Relaxed structures: ZrSnGeSi3N8

One point defect at a time was put into ZrSnGeSi3N8: N vacancy (next to 1 Ge, 2 Si and 1 Zr); N vacancy (next to 3 Si and 1 Sn); Ge-on-Si antisite. The perfect cell has 28 atoms. Its lattice was held, and the atoms relaxed.

ZrSnGeSi3N8 (R3m), relaxed in r2SCAN (VASP):
{"group": "R3m", "cell": {"a": 5.827, "c": 14.715}, "sites": [["Ge", "3a", 0, 0, 0.7585], ["N", "3a", 0, 0, 0.1403], ["N", "3a", 0, 0, 0.6111], ["N", "9b", 0.0127, 0.5063, 0.1371], ["N", "9b", 0.1825, 0.3649, 0.9422], ["Si", "9b", 0.0052, 0.5026, 0.8758], ["Sn", "3a", 0, 0, 0.9973], ["Zr", "3a", 0, 0, 0.3774]]}

A neutral N vacancy (next to 1 Ge, 2 Si and 1 Zr) in ZrSnGeSi3N8 (R3m), 28-atom cell, spin-polarized, relaxed in r2SCAN (VASP):
27
Lattice="-5.8275 0 0 2.9137 -5.0467 0 2.9137 -1.6822 9.81" pbc="T T T"
Sn -2.814 -4.989 0.067
N -1.176 -4.043 0.742
N 1.403 -4.067 0.853
N 0.093 -1.799 0.853
N -2.797 -1.615 0.903
Si 0.071 -4.971 1.777
Si -1.356 -2.5 1.777
Si 1.522 -2.486 1.872
N 0.042 -3.34 2.832
N -2.841 -3.261 2.919
N -4.245 -0.83 2.919
N -1.436 -0.829 2.891
Ge 2.963 -5.018 3.558
Zr -2.77 -1.599 4.26
Sn -0.143 -3.447 4.918
N 2.821 -5.1 5.639
N 1.476 -2.512 5.64
N -0.173 -5.256 5.867
N -1.724 -2.569 5.867
Si 4.171 -6.073 6.596
Si 2.653 -3.445 6.596
Si 1.296 -5.98 6.909
N 1.505 -4.291 7.797
N -3.022 -1.745 7.797
N -0.05 -1.598 7.797
Ge -0.101 -3.423 8.582
Zr 3.227 -4.866 9.053

A neutral N vacancy (next to 1 Ge, 2 Si and 1 Zr) in ZrSnGeSi3N8 (R3m), 28-atom cell, spin-polarized, relaxed in PBEsol (VASP):
27
Lattice="-5.8263 0 0 2.9132 -5.0457 0 2.9132 -1.6819 9.7854" pbc="T T T"
Sn -2.816 -4.99 0.055
N -1.177 -4.043 0.73
N 1.4 -4.069 0.847
N 0.089 -1.799 0.847
N -2.806 -1.62 0.895
Si 0.066 -4.976 1.775
Si -1.363 -2.501 1.775
Si 1.523 -2.484 1.866
N 0.043 -3.339 2.817
N -2.838 -3.259 2.914
N -4.241 -0.828 2.914
N -1.437 -0.83 2.875
Ge 2.963 -5.017 3.552
Zr -2.76 -1.593 4.251
Sn -0.141 -3.445 4.898
N 2.818 -5.101 5.645
N 1.478 -2.51 5.616
N -0.167 -5.252 5.851
N -1.719 -2.565 5.851
Si 4.18 -6.074 6.593
Si 2.656 -3.434 6.593
Si 1.315 -5.969 6.88
N 1.501 -4.287 7.793
N -3.026 -1.747 7.76
N -0.049 -1.602 7.793
Ge -0.112 -3.428 8.568
Zr 3.218 -4.87 9.034

A neutral N vacancy (next to 3 Si and 1 Sn) in ZrSnGeSi3N8 (R3m), 28-atom cell, relaxed in r2SCAN (VASP):
27
Lattice="-5.8275 0 0 2.9137 -5.0467 0 2.9137 -1.6822 9.81" pbc="T T T"
Sn 2.914 -5.047 0.093
N -2.914 -1.682 0.749
N -1.278 -4.103 0.964
N 1.278 -4.103 0.964
N 0 -1.888 0.964
Si 0 -5.152 1.756
Si -1.548 -2.471 1.756
Si 1.548 -2.471 1.756
N -2.914 -3.254 2.847
N -4.275 -0.896 2.847
N -1.553 -0.896 2.847
Ge 2.914 -5.047 3.527
Zr -2.914 -1.682 4.351
Sn 0 -3.364 4.74
N 0 -5.179 5.788
N 2.914 -5.047 5.801
N -1.572 -2.457 5.788
N 1.572 -2.457 5.788
Si 1.434 -5.901 6.733
Si 4.393 -5.901 6.733
Si 2.914 -3.338 6.733
N -1.52 -4.242 7.827
N 1.52 -4.242 7.827
N -2.914 -1.682 7.756
N 0 -1.609 7.827
Ge 0 -3.364 8.341
Zr 2.914 -5.047 9.139

A neutral N vacancy (next to 3 Si and 1 Sn) in ZrSnGeSi3N8 (R3m), 28-atom cell, relaxed in PBEsol (VASP):
27
Lattice="-5.8263 0 0 2.9132 -5.0457 0 2.9132 -1.6819 9.7854" pbc="T T T"
Sn 2.913 -5.046 0.095
N -2.913 -1.682 0.751
N -1.277 -4.101 0.962
N 1.277 -4.101 0.962
N 0 -1.889 0.962
Si 0 -5.148 1.763
Si -1.545 -2.472 1.763
Si 1.545 -2.472 1.763
N -2.913 -3.258 2.855
N -4.278 -0.894 2.855
N -1.548 -0.894 2.855
Ge 2.913 -5.046 3.538
Zr -2.913 -1.682 4.342
Sn 0 -3.364 4.703
N 0 -5.173 5.766
N 2.913 -5.046 5.759
N -1.566 -2.459 5.766
N 1.566 -2.459 5.766
Si 1.437 -5.898 6.713
Si 4.389 -5.898 6.713
Si 2.913 -3.341 6.713
N -2.913 -1.682 7.73
N -1.522 -4.243 7.802
N 1.522 -4.243 7.802
N 0 -1.606 7.802
Ge 0 -3.364 8.318
Zr 2.913 -5.046 9.114

A neutral Ge-on-Si antisite in ZrSnGeSi3N8 (R3m), 28-atom cell, relaxed in r2SCAN (VASP):
28
Lattice="-5.8275 0 0 2.9137 -5.0467 0 2.9137 -1.6822 9.81" pbc="T T T"
Sn 2.92 -5.051 0.046
N 1.32 -4.127 0.841
N -2.915 -1.682 0.814
N -1.318 -4.127 0.86
N 0.001 -1.842 0.86
Si 0.005 -5.021 1.823
Si -1.431 -2.538 1.83
Si 1.436 -2.54 1.823
N 0.005 -3.367 2.833
N -2.91 -3.3 2.874
N -4.317 -0.872 2.896
N -1.511 -0.876 2.874
Ge 2.907 -5.043 3.543
Zr -2.906 -1.687 4.25
Sn 0.002 -3.366 4.924
N 0.067 -5.196 5.719
N 2.877 -5.026 5.702
N 1.619 -2.506 5.719
N -1.585 -2.449 5.749
Si 1.436 -5.906 6.733
Ge 4.381 -5.894 6.735
Si 2.92 -3.337 6.733
N -1.534 -4.18 7.834
N 1.498 -4.229 7.806
N -2.875 -1.705 7.76
N -0.061 -1.629 7.834
Ge -0.009 -3.36 8.494
Zr 2.891 -5.034 9.168

A neutral Ge-on-Si antisite in ZrSnGeSi3N8 (R3m), 28-atom cell, relaxed in PBEsol (VASP):
28
Lattice="-5.8263 0 0 2.9132 -5.0457 0 2.9132 -1.6819 9.7854" pbc="T T T"
Sn 2.92 -5.05 0.045
N 1.32 -4.126 0.835
N -2.913 -1.682 0.813
N -1.317 -4.126 0.856
N 0.002 -1.842 0.856
Si 0.005 -5.022 1.819
Si -1.432 -2.537 1.825
Si 1.438 -2.539 1.819
N 0.005 -3.367 2.823
N -2.909 -3.303 2.869
N -4.317 -0.871 2.894
N -1.508 -0.875 2.869
Ge 2.907 -5.042 3.542
Zr -2.902 -1.689 4.23
Sn 0.002 -3.365 4.909
N 0.066 -5.196 5.701
N 2.874 -5.023 5.688
N 1.62 -2.505 5.701
N -1.586 -2.448 5.733
Si 1.437 -5.904 6.717
Ge 4.379 -5.892 6.716
Si 2.918 -3.338 6.717
N -2.874 -1.704 7.738
N -1.533 -4.175 7.821
N 1.494 -4.227 7.79
N -0.064 -1.63 7.821
Ge -0.009 -3.359 8.482
Zr 2.89 -5.032 9.136
